Relaxed structures: BaHfP2

In BaHfP2, every Hf atom was replaced by Ti, Zr, Nb or Ta. Each began in the structure of BaHfP2, and the atoms and the lattice relaxed within its symmetry.

BaHfP2 (R-3m), relaxed in SCAN+rVV10 (VASP):
{"group": "R-3m", "cell": {"a": 3.935, "c": 21.577}, "sites": [["Ba", "3a", 0, 0, 0], ["Hf", "3b", 0, 0, 0.5], ["P", "6c", 0, 0, 0.2313]]}

BaHfP2 (R-3m), relaxed in rev-vdW-DF2 (CP2K):
{"group": "R-3m", "cell": {"a": 3.976, "c": 21.57}, "sites": [["Ba", "3a", 0, 0, 0], ["Hf", "3b", 0, 0, 0.5], ["P", "6c", 0, 0, 0.2315]]}

BaTiP2 (R-3m), relaxed in SCAN+rVV10 (VASP):
{"group": "R-3m", "cell": {"a": 3.838, "c": 21.155}, "sites": [["Ba", "3a", 0, 0, 0], ["P", "6c", 0, 0, 0.2282], ["Ti", "3b", 0, 0, 0.5]]}

BaTiP2 (R-3m), relaxed in rev-vdW-DF2 (CP2K):
{"group": "R-3m", "cell": {"a": 3.873, "c": 21.127}, "sites": [["Ba", "3a", 0, 0, 0], ["P", "6c", 0, 0, 0.2276], ["Ti", "3b", 0, 0, 0.5]]}

BaZrP2 (R-3m), relaxed in r2SCAN+SOC (our DFT code):
{"group": "R-3m", "cell": {"a": 3.992, "c": 21.734}, "sites": [["Ba", "3a", 0, 0, 0], ["P", "6c", 0, 0, 0.2324], ["Zr", "3b", 0, 0, 0.5]]}

BaZrP2 (R-3m), relaxed in SCAN+rVV10 (VASP):
{"group": "R-3m", "cell": {"a": 3.976, "c": 21.667}, "sites": [["Ba", "3a", 0, 0, 0], ["P", "6c", 0, 0, 0.2326], ["Zr", "3b", 0, 0, 0.5]]}

BaZrP2 (R-3m), relaxed in rev-vdW-DF2 (CP2K):
{"group": "R-3m", "cell": {"a": 4.001, "c": 21.617}, "sites": [["Ba", "3a", 0, 0, 0], ["P", "6c", 0, 0, 0.2325], ["Zr", "3b", 0, 0, 0.5]]}

BaNbP2 (R-3m), relaxed in SCAN+rVV10 (VASP):
{"group": "R-3m", "cell": {"a": 3.776, "c": 21.656}, "sites": [["Ba", "3a", 0, 0, 0], ["Nb", "3b", 0, 0, 0.5], ["P", "6c", 0, 0, 0.2309]]}

BaNbP2 (R-3m), relaxed in rev-vdW-DF2 (CP2K):
{"group": "R-3m", "cell": {"a": 3.825, "c": 21.615}, "sites": [["Ba", "3a", 0, 0, 0], ["Nb", "3b", 0, 0, 0.5], ["P", "6c", 0, 0, 0.2307]]}

BaTaP2 (R-3m), relaxed in SCAN+rVV10 (VASP):
{"group": "R-3m", "cell": {"a": 3.766, "c": 21.549}, "sites": [["Ba", "3a", 0, 0, 0], ["P", "6c", 0, 0, 0.2301], ["Ta", "3b", 0, 0, 0.5]]}

BaTaP2 (R-3m), relaxed in rev-vdW-DF2 (CP2K):
{"group": "R-3m", "cell": {"a": 3.81, "c": 21.563}, "sites": [["Ba", "3a", 0, 0, 0], ["P", "6c", 0, 0, 0.23], ["Ta", "3b", 0, 0, 0.5]]}

BaTiP2 (R-3m), held on the lattice of BaHfP2, relaxed in SCAN+rVV10 (VASP):
{"group": "R-3m", "cell": {"a": 3.935, "c": 21.577}, "sites": [["Ba", "3a", 0, 0, 0], ["P", "6c", 0, 0, 0.2273], ["Ti", "3b", 0, 0, 0.5]]}

BaTiP2 (R-3m), held on the lattice of BaHfP2, relaxed in rev-vdW-DF2 (CP2K):
{"group": "R-3m", "cell": {"a": 3.975, "c": 21.578}, "sites": [["Ba", "3a", 0, 0, 0], ["P", "6c", 0, 0, 0.227], ["Ti", "3b", 0, 0, 0.5]]}
